Relaxed structures: Ni2Si

A uniaxial stress strained Ni2Si along [010]. Positive strain is tensile. The atoms and the rest of the lattice relaxed, so that the only stress is the imposed one.

Ni2Si (Pnma), relaxed in r2SCAN:
{"group": "Pnma", "cell": {"a": 4.942, "b": 3.694, "c": 7.005}, "sites": [["Ni", "4c", 0.0419, 0.25, 0.7944], ["Ni", "4c", 0.1704, 0.25, 0.4398], ["Si", "4c", 0.2106, 0.25, 0.1142]]}

Ni2Si (Pnma), relaxed in r2SCAN+rVV10:
{"group": "Pnma", "cell": {"a": 4.914, "b": 3.691, "c": 6.994}, "sites": [["Ni", "4c", 0.0425, 0.25, 0.7932], ["Ni", "4c", 0.171, 0.25, 0.4398], ["Si", "4c", 0.2089, 0.25, 0.1137]]}

Ni2Si (Pnma), relaxed in HSE06:
{"group": "Pnma", "cell": {"a": 5.032, "b": 3.658, "c": 6.958}, "sites": [["Ni", "4c", 0.041, 0.25, 0.8021], ["Ni", "4c", 0.1645, 0.25, 0.439], ["Si", "4c", 0.2181, 0.25, 0.116]]}

Ni2Si (Pnma), -1% uniaxial strain along [010], relaxed in r2SCAN:
{"group": "Pnma", "cell": {"a": 4.971, "b": 3.657, "c": 7.022}, "sites": [["Ni", "4c", 0.0425, 0.25, 0.7951], ["Ni", "4c", 0.169, 0.25, 0.4397], ["Si", "4c", 0.2123, 0.25, 0.1151]]}

Ni2Si (Pnma), -1% uniaxial strain along [010], relaxed in PBEsol:
{"group": "Pnma", "cell": {"a": 4.942, "b": 3.661, "c": 7.025}, "sites": [["Ni", "4c", 0.0429, 0.25, 0.7929], ["Ni", "4c", 0.1703, 0.25, 0.4394], ["Si", "4c", 0.2095, 0.25, 0.1139]]}

Ni2Si (Pnma), -1% uniaxial strain along [010], relaxed in r2SCAN+rVV10:
{"group": "Pnma", "cell": {"a": 4.942, "b": 3.653, "c": 7.011}, "sites": [["Ni", "4c", 0.0431, 0.25, 0.7938], ["Ni", "4c", 0.1697, 0.25, 0.4396], ["Si", "4c", 0.2103, 0.25, 0.1145]]}

Ni2Si (Pnma), -1% uniaxial strain along [010], relaxed in HSE06:
{"group": "Pnma", "cell": {"a": 5.066, "b": 3.623, "c": 6.965}, "sites": [["Ni", "4c", 0.0411, 0.25, 0.8029], ["Ni", "4c", 0.1633, 0.25, 0.4388], ["Si", "4c", 0.2201, 0.25, 0.1168]]}

Ni2Si (Pnma), +1% uniaxial strain along [010], relaxed in r2SCAN:
{"group": "Pnma", "cell": {"a": 4.916, "b": 3.731, "c": 6.99}, "sites": [["Ni", "4c", 0.0415, 0.25, 0.7938], ["Ni", "4c", 0.1716, 0.25, 0.44], ["Si", "4c", 0.2092, 0.25, 0.1135]]}

Ni2Si (Pnma), +1% uniaxial strain along [010], relaxed in PBEsol:
{"group": "Pnma", "cell": {"a": 4.895, "b": 3.735, "c": 6.987}, "sites": [["Ni", "4c", 0.0414, 0.25, 0.792], ["Ni", "4c", 0.1727, 0.25, 0.4398], ["Si", "4c", 0.2073, 0.25, 0.1126]]}

Ni2Si (Pnma), +1% uniaxial strain along [010], relaxed in r2SCAN+rVV10:
{"group": "Pnma", "cell": {"a": 4.892, "b": 3.727, "c": 6.976}, "sites": [["Ni", "4c", 0.042, 0.25, 0.7927], ["Ni", "4c", 0.1721, 0.25, 0.4399], ["Si", "4c", 0.2077, 0.25, 0.1131]]}

Ni2Si (Pnma), +1% uniaxial strain along [010], relaxed in HSE06:
{"group": "Pnma", "cell": {"a": 5.001, "b": 3.697, "c": 6.944}, "sites": [["Ni", "4c", 0.0405, 0.25, 0.8014], ["Ni", "4c", 0.1656, 0.25, 0.439], ["Si", "4c", 0.2164, 0.25, 0.115]]}

Ni2Si (Pnma), +2% uniaxial strain along [010], relaxed in r2SCAN:
{"group": "Pnma", "cell": {"a": 4.894, "b": 3.768, "c": 6.972}, "sites": [["Ni", "4c", 0.0409, 0.25, 0.7933], ["Ni", "4c", 0.1726, 0.25, 0.44], ["Si", "4c", 0.208, 0.25, 0.1128]]}

Ni2Si (Pnma), +2% uniaxial strain along [010], relaxed in PBEsol:
{"group": "Pnma", "cell": {"a": 4.876, "b": 3.772, "c": 6.966}, "sites": [["Ni", "4c", 0.0405, 0.25, 0.7916], ["Ni", "4c", 0.1737, 0.25, 0.4398], ["Si", "4c", 0.2065, 0.25, 0.1118]]}

Ni2Si (Pnma), +2% uniaxial strain along [010], relaxed in r2SCAN+rVV10:
{"group": "Pnma", "cell": {"a": 4.872, "b": 3.764, "c": 6.957}, "sites": [["Ni", "4c", 0.0413, 0.25, 0.7924], ["Ni", "4c", 0.173, 0.25, 0.44], ["Si", "4c", 0.2068, 0.25, 0.1124]]}

Ni2Si (Pnma), +2% uniaxial strain along [010], relaxed in HSE06:
{"group": "Pnma", "cell": {"a": 4.976, "b": 3.733, "c": 6.93}, "sites": [["Ni", "4c", 0.04, 0.25, 0.8009], ["Ni", "4c", 0.1665, 0.25, 0.4389], ["Si", "4c", 0.215, 0.25, 0.1141]]}

Ni2Si (Pnma), +2% uniaxial strain along [010], other dimensions held, relaxed in r2SCAN:
{"group": "Pnma", "cell": {"a": 4.943, "b": 3.768, "c": 7.006}, "sites": [["Ni", "4c", 0.0405, 0.25, 0.7948], ["Ni", "4c", 0.1715, 0.25, 0.4401], ["Si", "4c", 0.2105, 0.25, 0.1136]]}

Ni2Si (Pnma), +2% uniaxial strain along [010], other dimensions held, relaxed in PBEsol:
{"group": "Pnma", "cell": {"a": 4.916, "b": 3.772, "c": 7.007}, "sites": [["Ni", "4c", 0.0404, 0.25, 0.7928], ["Ni", "4c", 0.1729, 0.25, 0.4399], ["Si", "4c", 0.2082, 0.25, 0.1126]]}

Ni2Si (Pnma), +2% uniaxial strain along [010], other dimensions held, relaxed in r2SCAN+rVV10:
{"group": "Pnma", "cell": {"a": 4.915, "b": 3.764, "c": 6.994}, "sites": [["Ni", "4c", 0.041, 0.25, 0.7937], ["Ni", "4c", 0.1722, 0.25, 0.4401], ["Si", "4c", 0.2088, 0.25, 0.1132]]}

Ni2Si (Pnma), +2% uniaxial strain along [010], other dimensions held, relaxed in HSE06:
{"group": "Pnma", "cell": {"a": 5.033, "b": 3.733, "c": 6.955}, "sites": [["Ni", "4c", 0.0395, 0.25, 0.8026], ["Ni", "4c", 0.1651, 0.25, 0.4389], ["Si", "4c", 0.2177, 0.25, 0.1149]]}
